Relaxed structures: Mg2Au9Zn

In Mg2Au9Zn, one Au atom in 18 (site 1 of 4) was replaced by Ga or Hg. All runs used one cell of 24 atoms, in which the atoms and the lattice relaxed.

Mg2Au9Zn (P4/mmm), relaxed in r2SCAN:
{"group": "P4/mmm", "cell": {"a": 4.079, "c": 12.322}, "sites": [["Au", "1c", 0.5, 0.5, 0], ["Au", "2e", 0, 0.5, 0.5], ["Au", "2h", 0.5, 0.5, 0.3319], ["Au", "4i", 0, 0.5, 0.1643], ["Mg", "2g", 0, 0, 0.3316], ["Zn", "1a", 0, 0, 0]]}

Mg2Au9Zn (P4/mmm), relaxed in PBEsol:
{"group": "P4/mmm", "cell": {"a": 4.054, "c": 12.185}, "sites": [["Au", "1c", 0.5, 0.5, 0], ["Au", "2e", 0, 0.5, 0.5], ["Au", "2h", 0.5, 0.5, 0.3318], ["Au", "4i", 0, 0.5, 0.1639], ["Mg", "2g", 0, 0, 0.3315], ["Zn", "1a", 0, 0, 0]]}

Mg2Au9Zn (P4/mmm), relaxed in r2SCAN+SOC:
{"group": "P4/mmm", "cell": {"a": 4.074, "c": 12.225}, "sites": [["Au", "1c", 0.5, 0.5, 0], ["Au", "2e", 0, 0.5, 0.5], ["Au", "2h", 0.5, 0.5, 0.332], ["Au", "4i", 0, 0.5, 0.1642], ["Mg", "2g", 0, 0, 0.3316], ["Zn", "1a", 0, 0, 0]]}

Mg2Au9Zn (P4/mmm), relaxed in HSE06:
{"group": "P4/mmm", "cell": {"a": 4.086, "c": 12.371}, "sites": [["Au", "1c", 0.5, 0.5, 0], ["Au", "2e", 0, 0.5, 0.5], ["Au", "2h", 0.5, 0.5, 0.3321], ["Au", "4i", 0, 0.5, 0.1646], ["Mg", "2g", 0, 0, 0.3317], ["Zn", "1a", 0, 0, 0]]}

Ga substituting for Au (site 1 of 4) in Mg2Au9Zn (P4/mmm), 1 in 18, relaxed in r2SCAN:
{"group": "I4/mmm", "cell": {"a": 5.846, "c": 23.901}, "sites": [["Au", "2b", 0, 0, 0.5], ["Au", "4e", 0, 0, 0.166], ["Au", "4e", 0, 0, 0.3352], ["Au", "8f", 0.25, 0.25, 0.25], ["Au", "16m", 0.2472, 0.2472, 0.0796], ["Ga", "2a", 0, 0, 0], ["Mg", "8g", 0, 0.5, 0.1645], ["Zn", "4c", 0, 0.5, 0]]}

Ga substituting for Au (site 1 of 4) in Mg2Au9Zn (P4/mmm), 1 in 18, relaxed in PBEsol:
{"group": "I4/mmm", "cell": {"a": 5.799, "c": 23.753}, "sites": [["Au", "2b", 0, 0, 0.5], ["Au", "4e", 0, 0, 0.1659], ["Au", "4e", 0, 0, 0.3348], ["Au", "8f", 0.25, 0.25, 0.25], ["Au", "16m", 0.2477, 0.2477, 0.0797], ["Ga", "2a", 0, 0, 0], ["Mg", "8g", 0, 0.5, 0.1646], ["Zn", "4c", 0, 0.5, 0]]}

Ga substituting for Au (site 1 of 4) in Mg2Au9Zn (P4/mmm), 1 in 18, relaxed in r2SCAN+SOC:
{"group": "I4/mmm", "cell": {"a": 5.827, "c": 23.828}, "sites": [["Au", "2b", 0, 0, 0.5], ["Au", "4e", 0, 0, 0.166], ["Au", "4e", 0, 0, 0.335], ["Au", "8f", 0.25, 0.25, 0.25], ["Au", "16m", 0.2473, 0.2473, 0.0797], ["Ga", "2a", 0, 0, 0], ["Mg", "8g", 0, 0.5, 0.1646], ["Zn", "4c", 0, 0.5, 0]]}

Ga substituting for Au (site 1 of 4) in Mg2Au9Zn (P4/mmm), 1 in 18, relaxed in HSE06:
{"group": "I4/mmm", "cell": {"a": 5.849, "c": 24.055}, "sites": [["Au", "2b", 0, 0, 0.5], ["Au", "4e", 0, 0, 0.1661], ["Au", "4e", 0, 0, 0.3348], ["Au", "8f", 0.25, 0.25, 0.25], ["Au", "16m", 0.2476, 0.2476, 0.08], ["Ga", "2a", 0, 0, 0], ["Mg", "8g", 0, 0.5, 0.1647], ["Zn", "4c", 0, 0.5, 0]]}

Hg substituting for Au (site 1 of 4) in Mg2Au9Zn (P4/mmm), 1 in 18, relaxed in r2SCAN:
{"group": "I4/mmm", "cell": {"a": 5.775, "c": 24.825}, "sites": [["Au", "2b", 0, 0, 0.5], ["Au", "4e", 0, 0, 0.1665], ["Au", "4e", 0, 0, 0.3325], ["Au", "8f", 0.25, 0.25, 0.25], ["Au", "16m", 0.2484, 0.2484, 0.4167], ["Hg", "2a", 0, 0, 0], ["Mg", "8g", 0, 0.5, 0.1662], ["Zn", "4c", 0, 0.5, 0]]}

Hg substituting for Au (site 1 of 4) in Mg2Au9Zn (P4/mmm), 1 in 18, relaxed in PBEsol:
{"group": "I4/mmm", "cell": {"a": 5.736, "c": 24.56}, "sites": [["Au", "2b", 0, 0, 0.5], ["Au", "4e", 0, 0, 0.1664], ["Au", "4e", 0, 0, 0.3327], ["Au", "8f", 0.25, 0.25, 0.25], ["Au", "16m", 0.2485, 0.2485, 0.417], ["Hg", "2a", 0, 0, 0], ["Mg", "8g", 0, 0.5, 0.1661], ["Zn", "4c", 0, 0.5, 0]]}

Hg substituting for Au (site 1 of 4) in Mg2Au9Zn (P4/mmm), 1 in 18, relaxed in r2SCAN+SOC:
{"group": "I4/mmm", "cell": {"a": 5.764, "c": 24.661}, "sites": [["Au", "2b", 0, 0, 0.5], ["Au", "4e", 0, 0, 0.1665], ["Au", "4e", 0, 0, 0.3326], ["Au", "8f", 0.25, 0.25, 0.25], ["Au", "16m", 0.2484, 0.2484, 0.4168], ["Hg", "2a", 0, 0, 0], ["Mg", "8g", 0, 0.5, 0.1662], ["Zn", "4c", 0, 0.5, 0]]}

Hg substituting for Au (site 1 of 4) in Mg2Au9Zn (P4/mmm), 1 in 18, relaxed in HSE06:
{"group": "I4/mmm", "cell": {"a": 5.787, "c": 24.895}, "sites": [["Au", "2b", 0, 0, 0.5], ["Au", "4e", 0, 0, 0.1667], ["Au", "4e", 0, 0, 0.3325], ["Au", "8f", 0.25, 0.25, 0.25], ["Au", "16m", 0.2485, 0.2485, 0.4166], ["Hg", "2a", 0, 0, 0], ["Mg", "8g", 0, 0.5, 0.1663], ["Zn", "4c", 0, 0.5, 0]]}
